Relaxed structures: WO2

In WO2, a fraction x of the W atoms was replaced by Si. Every composition used one cell of 12 atoms with 4 of these sites, and the atoms and the lattice relaxed.

WO2 (Fddd), relaxed in PBEsol (Quantum ESPRESSO):
{"group": "Fddd", "origin": 2, "cell": {"a": 5.6, "b": 5.609, "c": 8.158}, "sites": [["O", "16g", 0.125, 0.125, 0.3816], ["W", "8a", 0.125, 0.125, 0.125]]}

WO2 (Fddd), relaxed in SOGGA11 (VASP):
{"group": "Fddd", "origin": 2, "cell": {"a": 5.622, "b": 5.632, "c": 8.249}, "sites": [["O", "16g", 0.125, 0.125, 0.3785], ["W", "8a", 0.125, 0.125, 0.125]]}

WO2 (Fddd), relaxed in r2SCAN (VASP):
{"group": "Fddd", "origin": 2, "cell": {"a": 5.615, "b": 5.625, "c": 8.233}, "sites": [["O", "16g", 0.125, 0.125, 0.3805], ["W", "8a", 0.125, 0.125, 0.125]]}

W3SiO8 (C222), relaxed in SOGGA11 (VASP):
{"group": "C222", "cell": {"a": 5.52, "b": 8.356, "c": 5.584}, "sites": [["O", "4g", 0, 0.2091, 0], ["O", "4h", 0, 0.2426, 0.5], ["O", "8l", 0.236, 0.0141, 0.7745], ["Si", "2a", 0, 0, 0], ["W", "2c", 0, 0.5, 0.5], ["W", "4k", 0.25, 0.25, 0.7342]]}

W3SiO8 (C222), relaxed in r2SCAN (VASP):
{"group": "C222", "cell": {"a": 5.507, "b": 8.353, "c": 5.573}, "sites": [["O", "4g", 0, 0.2094, 0], ["O", "4h", 0, 0.241, 0.5], ["O", "8l", 0.2355, 0.0134, 0.7748], ["Si", "2a", 0, 0, 0], ["W", "2c", 0, 0.5, 0.5], ["W", "4k", 0.25, 0.25, 0.7337]]}

WSiO4 (I-4m2), relaxed in PBEsol (Quantum ESPRESSO):
{"group": "I-4m2", "cell": {"a": 3.654, "c": 9.634}, "sites": [["O", "4e", 0, 0, 0.1816], ["O", "4f", 0, 0.5, 0.0319], ["Si", "2a", 0, 0, 0], ["W", "2c", 0, 0.5, 0.25]]}

WSiO4 (started in I-4m2), relaxed in SOGGA11 (VASP):
{"group": "F222", "cell": {"a": 5.228, "b": 5.229, "c": 9.531}, "sites": [["O", "8g", 0, 0, 0.1825], ["O", "8h", 0.25, 0.25, 0.532], ["Si", "4a", 0, 0, 0], ["W", "4d", 0.25, 0.25, 0.75]]}

WSiO4 (I-4m2), relaxed in r2SCAN (VASP):
{"group": "I-4m2", "cell": {"a": 3.65, "c": 9.655}, "sites": [["O", "4e", 0, 0, 0.1806], ["O", "4f", 0, 0.5, 0.0307], ["Si", "2a", 0, 0, 0], ["W", "2c", 0, 0.5, 0.25]]}

WSi3O8 (C222), relaxed in SOGGA11 (VASP):
{"group": "C222", "cell": {"a": 5.128, "b": 8.759, "c": 5.151}, "sites": [["O", "4g", 0, 0.2902, 0], ["O", "4h", 0, 0.2304, 0.5], ["O", "8l", 0.2402, 0.4524, 0.7666], ["Si", "2b", 0, 0.5, 0], ["Si", "4k", 0.25, 0.25, 0.7564], ["W", "2d", 0, 0, 0.5]]}

WSi3O8 (C222), relaxed in r2SCAN (VASP):
{"group": "C222", "cell": {"a": 5.091, "b": 8.849, "c": 5.11}, "sites": [["O", "4g", 0, 0.2699, 0], ["O", "4h", 0, 0.2114, 0.5], ["O", "8l", 0.2391, 0.0486, 0.7329], ["Si", "2d", 0, 0, 0.5], ["Si", "4k", 0.25, 0.25, 0.7427], ["W", "2b", 0, 0.5, 0]]}

SiO2 (I41/amd), relaxed in PBEsol (Quantum ESPRESSO):
{"group": "I4_1/amd", "origin": 2, "cell": {"a": 3.502, "c": 8.445}, "sites": [["O", "8e", 0, 0.25, 0.0837], ["Si", "4a", 0, 0.25, 0.875]]}

SiO2 (I41/amd), relaxed in SOGGA11 (VASP):
{"group": "I4_1/amd", "origin": 2, "cell": {"a": 3.506, "c": 8.397}, "sites": [["O", "8e", 0, 0.25, 0.1666], ["Si", "4b", 0, 0.25, 0.375]]}
